Relaxed structures: MgZnTe2

The amount of In in strained MgZnTe2 was varied, by putting it in place of one Zn atom in cells of 36 and 16 atoms. In each cell the atoms and the lattice normal to the strained plane relaxed.

MgZnTe2 (P3m1), under -0.8% of biaxial strain in the (0001) plane, relaxed in PBEsol (VASP):
{"group": "P3m1", "cell": {"a": 4.365, "c": 7.342}, "sites": [["Mg", "1a", 0, 0, 0.4931], ["Te", "1a", 0, 0, 0.1122], ["Te", "1b", "1/3", "2/3", 0.6378], ["Zn", "1b", "1/3", "2/3", 0.9962]]}

In substituting for Zn in MgZnTe2 (P3m1), under -0.8% of biaxial strain in the (0001) plane, 11.1% In, spin-polarized, relaxed in PBEsol (VASP):
{"group": "R3m", "cell": {"a": 13.096, "c": 22.243}, "sites": [["In", "3a", 0, 0, 0.5551], ["Mg", "9b", 0.1071, 0.5536, 0.3937], ["Mg", "9b", 0.1084, 0.5542, 0.0552], ["Mg", "9b", 0.111, 0.5555, 0.7251], ["Te", "3a", 0, 0, 0.0102], ["Te", "3a", 0, 0, 0.3433], ["Te", "3a", 0, 0, 0.6851], ["Te", "9b", 0.091, 0.5455, 0.1805], ["Te", "9b", 0.1109, 0.2218, 0.8524], ["Te", "9b", 0.111, 0.222, 0.1849], ["Te", "18c", 0.0018, 0.3342, 0.6755], ["Zn", "3a", 0, 0, 0.2241], ["Zn", "3a", 0, 0, 0.8915], ["Zn", "18c", 0.0042, 0.3344, 0.8907]]}

In substituting for Zn in MgZnTe2 (P3m1), under -0.8% of biaxial strain in the (0001) plane, 25% In, relaxed in PBEsol (VASP):
16
Lattice="2.2095 3.765 -7.5284 -2.1558 -3.7959 -7.5284 -8.7306 0 0.0306" pbc="T T T"
Te -8.674 -0.033 -14.237
Te -4.295 -0.188 -14.123
Mg 0.002 -0.001 -11.462
Mg -4.258 -0.024 -11.337
Te -6.517 -1.278 -10.508
Te -2.094 -1.252 -10.196
Zn -2.15 -1.278 -7.57
In -6.593 -1.234 -7.593
Zn -4.328 2.499 -7.563
Zn 0.032 2.501 -7.57
Te -4.194 0.049 -6.595
Te -0.181 0.105 -6.493
Mg -4.318 -0.065 -3.808
Mg -0.024 0.014 -3.702
Te -6.527 -1.272 -2.686
Te -2.172 -1.326 -2.667
